Trigonal Ba2Zr2Ge3O12 from first principles

Ba2Zr2Ge3O12 was modelled from Ba2Zr2Ti3O12 (R-3; itself made from La4Ti3O12 by substitution) by replacing Ti by Ge.

How was it computed?
PBEsol: plane-wave DFT (VASP), gave the structure
PET-OMat-S: machine-learned potential, relaxed for itself

Computing times, on virtual CPUs of a shared server
Method | k-points | One run
PBEsol (VASP) | 7×7×7 | 3.4 min on 16 CPUs
PET-OMat-S | n/a | under 1 s on 1 CPU
One run is the wall time to compute the 19-atom cell from scratch, at fixed geometry with those k-points, plus any analysis of its bands, orbitals and charges, which differs between methods.

What does the calculation predict?
Method | Band gap (eV) | Formation energy (eV/atom) | Volume per atom (Å³) | Bulk modulus (GPa)
PBEsol | 3.31 | −2.534 | 12.11 | n/a
PET-OMat-S | n/a | n/a | 12.77 | 106

In PBEsol the gap is nearly direct; the valence edge is mainly O p; the conduction edge is mainly Ge s and O p. The force field rigid-ion Morse disagrees on the bulk modulus, giving 152 GPa.

What is known of its stability?
At 0 K, PET-OMat-S finds no imaginary vibration in a supercell of 76 atoms.

Where are the atoms?
Trigonal, R-3 (No. 148, hexagonal axes), with a = 5.339 Å, c = 27.958 Å
O 18f (0.5456, 0.0063, 0.1109), 18f (0.0512, 0.3264, 0.0372)
Ge 3a (0, 0, 0), 6c (0, 0, 0.4112)
Zr 6c (0, 0, 0.2739)
Ba 6c (0, 0, 0.1359)

Ba has 3 O at 2.54 Å; Zr has 6 O at 2.10 to 2.16 Å; Ge has 6 O at 1.84 to 2.03 Å.